Relaxed structures: Sc3TlB

One point defect at a time was put into Sc3TlB: Sc vacancy; Tl-on-Sc antisite. The perfect cell has 35 atoms. Its lattice was held, and the atoms relaxed.

Sc3TlB (Pm-3m), relaxed in r2SCAN:
{"group": "Pm-3m", "cell": {"a": 4.674}, "sites": [["B", "1b", 0.5, 0.5, 0.5], ["Sc", "3c", 0, 0.5, 0.5], ["Tl", "1a", 0, 0, 0]]}

A neutral Sc vacancy in Sc3TlB (Pm-3m), 35-atom cell, relaxed in r2SCAN:
34
Lattice="4.6742 -4.6742 -4.6742 -4.6742 0 -9.3485 0 9.3485 -4.6742" pbc="T T T"
Sc 0.008 2.319 -16.449
Tl 0.003 0.081 -14.099
Sc -2.266 2.34 -14.016
Sc -2.17 7.036 -14.046
Tl -0.003 4.594 -13.946
Sc -2.245 -0.008 -11.681
Sc 2.207 -0.021 -11.697
B -2.335 2.336 -11.675
B 2.333 2.324 -11.683
Sc -2.337 4.674 -11.686
Sc 2.35 4.668 -11.705
B -2.339 7.013 -11.696
Sc -0.008 2.355 -11.597
Sc 0.001 7.006 -11.57
Sc 2.12 -2.346 -9.361
Sc -2.408 7.008 -9.355
Sc -2.504 2.313 -9.326
Sc 2.337 2.337 -9.348
Tl 0.002 4.654 -9.347
Tl -0.035 0.098 -9.231
Sc -0.001 6.883 -7.087
B 2.337 -2.337 -7.011
Sc -2.429 0.008 -7.016
Sc 2.324 0.006 -6.992
B -2.237 2.32 -7.006
B 2.341 2.35 -7.014
Sc 2.467 4.695 -7
B 2.237 7.029 -7.017
Sc 0.001 2.465 -6.936
Tl 0.035 9.25 -4.791
Sc 2.554 -2.328 -4.662
Tl 0 0 -4.674
Tl -0.002 4.695 -4.676
Sc -0.001 2.342 -2.452

A neutral Sc vacancy in Sc3TlB (Pm-3m), 35-atom cell, relaxed in PBEsol:
34
Lattice="4.6324 -4.6324 -4.6324 -4.6324 0 -9.2647 0 9.2647 -4.6324" pbc="T T T"
Sc 0.008 2.302 -16.302
Tl 0.002 0.086 -13.977
Sc -2.249 2.319 -13.891
Sc -2.149 6.97 -13.919
Tl -0.002 4.547 -13.817
Sc -2.231 -0.006 -11.582
Sc 2.191 -0.018 -11.589
B -2.315 2.313 -11.569
B 2.312 2.304 -11.579
Sc -2.316 4.632 -11.581
Sc 2.329 4.628 -11.6
B -2.317 6.951 -11.593
Sc -0.008 2.331 -11.493
Sc 0.001 6.94 -11.461
Sc 2.092 -2.319 -9.278
Sc 2.316 2.316 -9.265
Tl 0.002 4.609 -9.259
Sc -2.384 6.945 -9.27
Sc -2.484 2.295 -9.243
Tl -0.041 0.108 -9.138
B 2.321 2.328 -6.951
Sc 0.001 6.829 -7.027
B 2.223 6.963 -6.953
B 2.316 -2.316 -6.949
Sc -2.401 0.006 -6.948
Sc 2.304 0.005 -6.93
B -2.223 2.302 -6.944
Sc -0.001 2.435 -6.87
Sc 2.442 4.65 -6.94
Tl 0.041 9.157 -4.759
Sc 2.54 -2.313 -4.619
Tl 0 0 -4.632
Tl -0.002 4.655 -4.638
Sc -0.001 2.325 -2.436

A neutral Tl-on-Sc antisite in Sc3TlB (Pm-3m), 35-atom cell, relaxed in r2SCAN:
35
Lattice="4.6742 -4.6742 -4.6742 -4.6742 0 -9.3485 0 9.3485 -4.6742" pbc="T T T"
Sc -0.01 2.31 -16.435
Tl 0.003 0.108 -14.124
Sc -2.3 2.334 -14.026
Sc -2.265 7.022 -14.006
Tl -0.003 4.566 -13.921
Tl 0 -2.337 -11.686
Sc -2.308 0.02 -11.694
Sc 2.294 0.023 -11.694
B -2.328 2.341 -11.688
B 2.36 2.342 -11.681
Sc -2.337 4.674 -11.686
Sc 2.371 4.677 -11.698
B -2.347 7.007 -11.683
Sc 0.01 2.364 -11.61
Sc -0.002 6.998 -11.58
Sc -2.409 2.327 -9.365
Sc 2.225 -2.338 -9.329
Sc 2.337 2.337 -9.348
Tl 0.004 4.661 -9.344
Sc -2.374 7.014 -9.345
Tl -0.02 0.107 -9.224
Sc 0.045 6.935 -7.07
B 2.337 -2.337 -7.011
Sc -2.366 -0.02 -7.002
Sc 2.304 -0.003 -6.999
B -2.313 2.336 -7.008
B 2.315 2.332 -7.016
Sc -0.045 2.413 -6.953
Sc 2.38 4.651 -7.003
B 2.313 7.012 -7.015
Tl 0.02 9.242 -4.798
Sc 2.449 -2.336 -4.694
Tl 0 0 -4.674
Tl -0.004 4.688 -4.679
Sc 0.002 2.35 -2.442

A neutral Tl-on-Sc antisite in Sc3TlB (Pm-3m), 35-atom cell, relaxed in PBEsol:
35
Lattice="4.6324 -4.6324 -4.6324 -4.6324 0 -9.2647 0 9.2647 -4.6324" pbc="T T T"
Sc -0.01 2.285 -16.284
Tl 0.003 0.105 -13.996
Sc -2.283 2.313 -13.902
Sc -2.244 6.958 -13.88
Tl -0.003 4.527 -13.798
Tl 0 -2.316 -11.581
Sc -2.284 0.019 -11.59
Sc 2.272 0.023 -11.589
B -2.306 2.32 -11.583
B 2.338 2.322 -11.577
Sc -2.316 4.632 -11.581
Sc 2.346 4.637 -11.592
B -2.326 6.945 -11.579
Sc 0.01 2.347 -11.51
Sc -0.003 6.936 -11.474
Sc -2.388 2.307 -9.281
Sc 2.316 2.316 -9.265
Tl 0.004 4.618 -9.259
Sc -2.349 6.952 -9.26
Sc 2.207 -2.317 -9.247
Tl -0.023 0.105 -9.141
B 2.295 2.31 -6.953
Sc 0.042 6.875 -7.004
B 2.289 6.949 -6.952
B 2.316 -2.316 -6.949
Sc -2.348 -0.019 -6.939
Sc 2.286 -0.005 -6.937
B -2.289 2.315 -6.945
Sc -0.042 2.39 -6.893
Sc 2.36 4.61 -6.941
Tl 0.023 9.16 -4.756
Sc 2.426 -2.315 -4.65
Tl 0 0 -4.632
Tl -0.004 4.647 -4.638
Sc 0.003 2.329 -2.424
